Relaxed structures: CoIn3

Biaxial strain was applied to CoIn3 in the (001) plane. Positive strain is tensile. The atoms and the rest of the lattice relaxed, so that the only stress is the imposed one.

CoIn3 (P42/mnm), relaxed in PBEsol (VASP):
{"group": "P4_2/mnm", "cell": {"a": 6.77, "c": 7.005}, "sites": [["Co", "4f", 0.1502, 0.1502, 0], ["In", "4c", 0, 0.5, 0], ["In", "8j", 0.1544, 0.8456, 0.244]]}

CoIn3 (P42/mnm), -1.5% biaxial strain in the (001) plane, relaxed in PBEsol (VASP):
{"group": "P4_2/mnm", "cell": {"a": 6.668, "c": 7.111}, "sites": [["Co", "4f", 0.1492, 0.1492, 0], ["In", "4c", 0, 0.5, 0], ["In", "8j", 0.1559, 0.8441, 0.2437]]}

CoIn3 (P42/mnm), -0.75% biaxial strain in the (001) plane, relaxed in PBEsol (VASP):
{"group": "P4_2/mnm", "cell": {"a": 6.719, "c": 7.057}, "sites": [["Co", "4f", 0.1497, 0.1497, 0], ["In", "4c", 0, 0.5, 0], ["In", "8j", 0.1551, 0.8449, 0.2439]]}

CoIn3 (P42/mnm), +0.75% biaxial strain in the (001) plane, relaxed in PBEsol (VASP):
{"group": "P4_2/mnm", "cell": {"a": 6.82, "c": 6.954}, "sites": [["Co", "4f", 0.1507, 0.1507, 0], ["In", "4c", 0, 0.5, 0], ["In", "8j", 0.1537, 0.8463, 0.2442]]}

CoIn3 (P42/mnm), +1.5% biaxial strain in the (001) plane, relaxed in PBEsol (VASP):
{"group": "P4_2/mnm", "cell": {"a": 6.871, "c": 6.903}, "sites": [["Co", "4f", 0.1512, 0.1512, 0], ["In", "4c", 0, 0.5, 0], ["In", "8j", 0.153, 0.847, 0.2444]]}

CoIn3 (P42/mnm), +1.5% biaxial strain in the (001) plane, other dimensions held, relaxed in PBEsol (VASP):
{"group": "P4_2/mnm", "cell": {"a": 6.871, "c": 7.005}, "sites": [["Co", "4f", 0.1517, 0.1517, 0], ["In", "4c", 0, 0.5, 0], ["In", "8j", 0.1536, 0.8464, 0.2432]]}
